Relaxed structures: Sc5Ge3

In Sc5Ge3, one Sc atom in 20 (8-fold site) was replaced by Mo, Lu or W. All runs used one cell of 32 atoms, in which the atoms and the lattice relaxed.

Sc5Ge3 (P63/mcm), relaxed in SOGGA11 (VASP):
{"group": "P6_3/mcm", "cell": {"a": 8.055, "c": 6.062}, "sites": [["Ge", "6g", 0, 0.3922, 0.75], ["Sc", "4d", "1/3", "2/3", 0], ["Sc", "6g", 0, 0.242, 0.25]]}

Mo substituting for Sc (8-fold site) in Sc5Ge3 (P63/mcm), 1 in 20, relaxed in r2SCAN (VASP):
{"group": "P312", "cell": {"a": 7.935, "c": 11.624}, "sites": [["Ge", "6l", 0.0022, 0.3938, 0.8826], ["Ge", "6l", 0.3941, 0.0002, 0.373], ["Mo", "1c", "1/3", "2/3", 0], ["Sc", "1d", "1/3", "2/3", 0.5], ["Sc", "1e", "2/3", "1/3", 0], ["Sc", "1f", "2/3", "1/3", 0.5], ["Sc", "2h", "1/3", "2/3", 0.2387], ["Sc", "2i", "2/3", "1/3", 0.2467], ["Sc", "6l", 0.0013, 0.2409, 0.6271], ["Sc", "6l", 0.0023, 0.2463, 0.1201]]}

Mo substituting for Sc (8-fold site) in Sc5Ge3 (P63/mcm), 1 in 20, relaxed in PBEsol (VASP):
{"group": "P312", "cell": {"a": 7.871, "c": 11.456}, "sites": [["Ge", "6l", 0.0037, 0.3963, 0.8832], ["Ge", "6l", 0.395, 0.0002, 0.3729], ["Mo", "1c", "1/3", "2/3", 0], ["Sc", "1d", "1/3", "2/3", 0.5], ["Sc", "1e", "2/3", "1/3", 0], ["Sc", "1f", "2/3", "1/3", 0.5], ["Sc", "2h", "1/3", "2/3", 0.2404], ["Sc", "2i", "2/3", "1/3", 0.2468], ["Sc", "6l", 0.0013, 0.2407, 0.6266], ["Sc", "6l", 0.0015, 0.2447, 0.1212]]}

Mo substituting for Sc (8-fold site) in Sc5Ge3 (P63/mcm), 1 in 20, relaxed in SOGGA11 (VASP):
{"group": "P312", "cell": {"a": 8.05, "c": 11.896}, "sites": [["Ge", "6l", 0.0027, 0.3929, 0.8842], ["Ge", "6l", 0.393, 0.0002, 0.3723], ["Mo", "1c", "1/3", "2/3", 0], ["Sc", "1d", "1/3", "2/3", 0.5], ["Sc", "1e", "2/3", "1/3", 0], ["Sc", "1f", "2/3", "1/3", 0.5], ["Sc", "2h", "1/3", "2/3", 0.2363], ["Sc", "2i", "2/3", "1/3", 0.2467], ["Sc", "6l", 0.0015, 0.2421, 0.6273], ["Sc", "6l", 0.0019, 0.2474, 0.1196]]}

Lu substituting for Sc (8-fold site) in Sc5Ge3 (P63/mcm), 1 in 20, relaxed in r2SCAN (VASP):
{"group": "P312", "cell": {"a": 7.957, "c": 11.871}, "sites": [["Ge", "6l", 0.3926, 0, 0.3758], ["Ge", "6l", 0.3935, 0.0025, 0.8721], ["Lu", "1c", "1/3", "2/3", 0], ["Sc", "1d", "1/3", "2/3", 0.5], ["Sc", "1e", "2/3", "1/3", 0], ["Sc", "1f", "2/3", "1/3", 0.5], ["Sc", "2h", "1/3", "2/3", 0.2524], ["Sc", "2i", "2/3", "1/3", 0.2511], ["Sc", "6l", 0.2405, 0.0001, 0.1265], ["Sc", "6l", 0.2415, 0.0003, 0.6244]]}

Lu substituting for Sc (8-fold site) in Sc5Ge3 (P63/mcm), 1 in 20, relaxed in PBEsol (VASP):
{"group": "P312", "cell": {"a": 7.894, "c": 11.697}, "sites": [["Ge", "6l", 0.3939, 0, 0.3758], ["Ge", "6l", 0.3948, 0.0028, 0.8719], ["Lu", "1c", "1/3", "2/3", 0], ["Sc", "1d", "1/3", "2/3", 0.5], ["Sc", "1e", "2/3", "1/3", 0], ["Sc", "1f", "2/3", "1/3", 0.5], ["Sc", "2h", "1/3", "2/3", 0.2524], ["Sc", "2i", "2/3", "1/3", 0.2511], ["Sc", "6l", 0.24, 0, 0.1263], ["Sc", "6l", 0.2409, 0.0003, 0.6244]]}

Lu substituting for Sc (8-fold site) in Sc5Ge3 (P63/mcm), 1 in 20, relaxed in SOGGA11 (VASP):
{"group": "P312", "cell": {"a": 8.07, "c": 12.189}, "sites": [["Ge", "6l", 0.3918, 0, 0.3761], ["Ge", "6l", 0.3929, 0.0026, 0.8717], ["Lu", "1c", "1/3", "2/3", 0], ["Sc", "1d", "1/3", "2/3", 0.5], ["Sc", "1e", "2/3", "1/3", 0], ["Sc", "1f", "2/3", "1/3", 0.5], ["Sc", "2h", "1/3", "2/3", 0.253], ["Sc", "2i", "2/3", "1/3", 0.2512], ["Sc", "6l", 0.2412, 0.0003, 0.1272], ["Sc", "6l", 0.2425, 0.0003, 0.6241]]}

W substituting for Sc (8-fold site) in Sc5Ge3 (P63/mcm), 1 in 20, relaxed in r2SCAN (VASP):
{"group": "P312", "cell": {"a": 7.93, "c": 11.622}, "sites": [["Ge", "6l", 0.0035, 0.3949, 0.8835], ["Ge", "6l", 0.3941, 0.0005, 0.3729], ["Sc", "1d", "1/3", "2/3", 0.5], ["Sc", "1e", "2/3", "1/3", 0], ["Sc", "1f", "2/3", "1/3", 0.5], ["Sc", "2h", "1/3", "2/3", 0.2399], ["Sc", "2i", "2/3", "1/3", 0.2463], ["Sc", "6l", 0.0014, 0.2409, 0.627], ["Sc", "6l", 0.002, 0.2458, 0.1201], ["W", "1c", "1/3", "2/3", 0]]}

W substituting for Sc (8-fold site) in Sc5Ge3 (P63/mcm), 1 in 20, relaxed in PBEsol (VASP):
{"group": "P312", "cell": {"a": 7.867, "c": 11.459}, "sites": [["Ge", "6l", 0.0045, 0.3969, 0.8834], ["Ge", "6l", 0.395, 0.0004, 0.3729], ["Sc", "1d", "1/3", "2/3", 0.5], ["Sc", "1e", "2/3", "1/3", 0], ["Sc", "1f", "2/3", "1/3", 0.5], ["Sc", "2h", "1/3", "2/3", 0.2417], ["Sc", "2i", "2/3", "1/3", 0.2466], ["Sc", "6l", 0.0013, 0.2407, 0.6266], ["Sc", "6l", 0.0014, 0.2445, 0.1211], ["W", "1c", "1/3", "2/3", 0]]}

W substituting for Sc (8-fold site) in Sc5Ge3 (P63/mcm), 1 in 20, relaxed in SOGGA11 (VASP):
{"group": "P312", "cell": {"a": 8.047, "c": 11.898}, "sites": [["Ge", "6l", 0.0035, 0.3936, 0.8845], ["Ge", "6l", 0.3931, 0.0004, 0.3723], ["Sc", "1d", "1/3", "2/3", 0.5], ["Sc", "1e", "2/3", "1/3", 0], ["Sc", "1f", "2/3", "1/3", 0.5], ["Sc", "2h", "1/3", "2/3", 0.2375], ["Sc", "2i", "2/3", "1/3", 0.2465], ["Sc", "6l", 0.0016, 0.242, 0.6272], ["Sc", "6l", 0.0017, 0.247, 0.1196], ["W", "1c", "1/3", "2/3", 0]]}
